Relaxed structures: Fe2O3

Biaxial strain was applied to Fe2O3 in the (0001) plane. Positive strain is tensile. The atoms and the rest of the lattice relaxed, so that the only stress is the imposed one.

Fe2O3 (R-3c), -0.8% biaxial strain in the (0001) plane, relaxed in PBEsol (GPAW) (doubtful):
{"group": "R-3c", "cell": {"a": 4.691, "c": 13.364}, "sites": [["Fe", "12c", 0, 0, 0.1542], ["O", "18e", 0, 0.3158, 0.25]]}

Fe2O3 (R-3c), +1.6% biaxial strain in the (0001) plane, spin-polarized, relaxed in PBEsol (GPAW) (doubtful: the run may have ended in a false, metastable or unconverged electronic or spin state):
{"group": "R-3c", "cell": {"a": 4.805, "c": 13.016}, "sites": [["Fe", "12c", 0, 0, 0.1538], ["O", "18e", 0, 0.3124, 0.75]]}

Fe2O3 (R-3c), +1.6% biaxial strain in the (0001) plane, other dimensions held, spin-polarized, relaxed in PBEsol (GPAW) (doubtful: the run may have ended in a false, metastable or unconverged electronic or spin state):
{"group": "R-3c", "cell": {"a": 4.805, "c": 13.269}, "sites": [["Fe", "12c", 0, 0, 0.1543], ["O", "18e", 0, 0.3123, 0.75]]}
